Computed properties of CaInI3 (R3m)

This crystal was modelled from CaInCl3 (R3m) by replacing Cl by I.

Our DFT code relaxed the cell in HSE06, with our DFT code's soft PAW datasets, plane waves to 420 eV, Gaussian smearing of 0.02 eV. That geometry also served for G0W0@r2SCAN (VASP). A copy was also relaxed with r2SCAN (our DFT code) and the machine-learned potential PET-OMAD-S.

Computing times, on virtual CPUs of a shared AMD EPYC server
Method | k-points | One run
HSE06 (our DFT code) | 5×5×5 | 61 s on 4 CPUs
HSE06 (VASP) | 3×3×3 | not given
r2SCAN (our DFT code) | 5×5×5 | 44 s on 1 CPU
SCAN (GPAW) | 5×5×5 | not given
TASK (VASP) | 5×5×5 | not given
DD-RSH-CAM (VASP) | 3×3×3 | not given
G0W0@r2SCAN (VASP) | 4×4×4 | not given
G0W0+BSE (VASP) | 6×6×6 | not given
PET-OMAD-S | n/a | under 1 s on 1 CPU
One run is the wall time to compute the 5-atom cell from scratch, at fixed geometry with those k-points, plus any analysis of its bands, orbitals and charges, which differs between methods. One run of DD-RSH-CAM (VASP) leaves out the run for its permittivity. Semilocal runs correct the energies, forces and stresses of HSE06 (VASP) for a coarse k-mesh, and a single run's time leaves them out. The time of a method with +BSE in its name includes its semilocal bands and screening, but not the run whose gap it borrows.

A machine-learned potential finds that this structure, once disturbed, distorts and gains at least 34 meV per atom. The G0W0@r2SCAN gap is rough, as its basis and k-mesh aren't fully converged. Spin-orbit coupling is left out of the properties listed below, though the crystal holds I. The formation energy's elemental references include the I2 molecule.

Property | HSE06 | G0W0@r2SCAN | r2SCAN | PET-OMAD-S
Band gap (eV) | 4.18 | 5.28 | 3.74 | n/a
Formation energy (eV/atom) | −1.306 | n/a | −1.402 | −1.199
Volume per atom (Å³) | 48.28 | n/a | 47.70 | 45.73
Bulk modulus (GPa) | 13 | n/a | 14 | 13
Shear modulus (GPa) | 6 | n/a | 7 | 6
Debye temperature from elasticity (K) | 119 | n/a | 125 | 114
Highest TO phonon at Γ (cm⁻¹) | n/a | n/a | n/a | 173

In HSE06 the gap is indirect. Excitons were added by the Bethe-Salpeter equation (G0W0+BSE, in VASP), on PBEsol bands moved rigidly to the gap of G0W0@r2SCAN. In tests, such excitons' binding energies lay up to 35% above those of published calculations. The ions are held still. In a polar crystal their screening weakens the real binding, at times severalfold if it is well under 1 eV. The equation's k-mesh and limited bands can put its refractive index 5% off, or 10% near the absorption edge. Too narrow a borrowed gap puts the excitons too low by as much, and an index too high. In G0W0+BSE, the lowest direct exciton's binding energy is 0.67 eV, the lowest bright exciton's energy is 4.82 eV and the mean refractive index at 589 nm is 2.05. The binding energy counts from the smallest direct gap, and that exciton is bright.

At 0 K, PBEsol in our DFT code finds a vibration that is very soft or unstable.

The crystal is trigonal (R3m). Its primitive cell in extended XYZ format, in Å:
5
Lattice="4.3317 2.5009 3.7139 -4.3317 2.5009 3.7139 0 -5.0019 3.7139" pbc="T T T"
I -2.093 1.209 2.105
I 0 -2.417 2.105
I 2.093 1.209 2.105
Ca 0 0 0.102
In 0 0 4.383

Ca has 6 I at 3.10 to 3.14 Å; In has 3 I at 3.32 Å.